Relaxed structures: ZrOs2

In ZrOs2, every Zr atom was replaced by Sc or Y. Each began in the structure of ZrOs2, and the atoms and the lattice relaxed within its symmetry.

ZrOs2 (P63/mmc), relaxed in PBEsol (VASP):
{"group": "P6_3/mmc", "cell": {"a": 5.177, "c": 8.521}, "sites": [["Os", "2a", 0, 0, 0], ["Os", "6h", 0.1724, 0.3448, 0.75], ["Zr", "4f", "1/3", "2/3", 0.0667]]}

ScOs2 (P63/mmc), relaxed in PBEsol (VASP):
{"group": "P6_3/mmc", "cell": {"a": 5.149, "c": 8.51}, "sites": [["Os", "2a", 0, 0, 0], ["Os", "6h", 0.1727, 0.3455, 0.75], ["Sc", "4f", "1/3", "2/3", 0.0668]]}

YOs2 (P63/mmc), relaxed in PBEsol (VASP):
{"group": "P6_3/mmc", "cell": {"a": 5.248, "c": 8.816}, "sites": [["Os", "2a", 0, 0, 0], ["Os", "6h", 0.1712, 0.3423, 0.75], ["Y", "4f", "1/3", "2/3", 0.0654]]}

YOs2 (P63/mmc), held on the lattice of ZrOs2, relaxed in PBEsol (VASP):
{"group": "P6_3/mmc", "cell": {"a": 5.177, "c": 8.521}, "sites": [["Os", "2a", 0, 0, 0], ["Os", "6h", 0.1717, 0.3434, 0.75], ["Y", "4f", "1/3", "2/3", 0.0652]]}
